Tetragonal RbAgI2 from first principles

The starting structure is a calculated one from the Alexandria database (agm003612865).

Our DFT code relaxed the cell in HSE06, with our DFT code's soft PAW datasets, plane waves to 420 eV, Gaussian smearing of 0.02 eV. That geometry also served for r2SCAN+SOC (our DFT code). A copy was also relaxed with r2SCAN (our DFT code) and the machine-learned potential SevenNet-0.

Computing times, on virtual CPUs of a shared AMD EPYC server
Method | k-points | One run
HSE06 (our DFT code) | 7×7×7 | 1.9 min on 6 CPUs
HSE06 (VASP) | 4×4×4 | not given
r2SCAN (our DFT code) | 7×7×7 | 53 s on 1 CPU
r2SCAN+SOC (our DFT code) | 7×7×7 | 1.8 min on 1 CPU
r2SCAN-L (VASP) | 7×7×7 | not given
TM (VASP) | 7×7×7 | not given
SevenNet-0 | n/a | under 1 s on 1 CPU
One run is the wall time to compute the 4-atom cell from scratch, at fixed geometry with those k-points, plus any analysis of its bands, orbitals and charges, which differs between methods. Semilocal runs correct the energies, forces and stresses of HSE06 (VASP) for a coarse k-mesh, and a single run's time leaves them out.

The formation energy's elemental references include the I2 molecule.

Property | Method and value
Band gap (eV) | HSE06 gives 3.26, r2SCAN gives 2.76, r2SCAN+SOC gives 2.53
Formation energy (eV/atom) | HSE06 gives −1.075, r2SCAN gives −1.129, SevenNet-0 gives −1.015
Volume per atom (Å³) | HSE06 gives 40.18, r2SCAN gives 39.40, SevenNet-0 gives 41.02
Bulk modulus (GPa) | SevenNet-0 gives 13
Harmonic-mean electron mass (m_e) | r2SCAN gives 0.273, r2SCAN+SOC gives 0.273
Harmonic-mean hole mass (m_e) | r2SCAN gives 0.74, r2SCAN+SOC gives 0.68
Shear modulus (GPa) | SevenNet-0 gives 5
Debye temperature from elasticity (K) | SevenNet-0 gives 98
Highest TO phonon at Γ (cm⁻¹) | SevenNet-0 gives 80

In HSE06 the gap is direct; the valence edge is mainly I p and Ag d; the conduction edge is mainly Ag s and I s. PBEsol in our DFT code disagrees on the highest TO phonon at Γ, giving 109 cm⁻¹.

At 0 K, PBEsol in our DFT code finds no imaginary vibration at the zone centre.

The crystal is tetragonal (I-4m2). Its primitive cell in extended XYZ format, in Å:
4
Lattice="0 4.5783 0 4.5783 0 0 2.2892 2.2892 -7.6666" pbc="T T T"
Rb 0 0 0
Ag 4.578 2.289 -3.833
I 2.289 2.289 -2.098
I 4.578 4.578 -5.569

Ag has 4 I at 2.87 Å.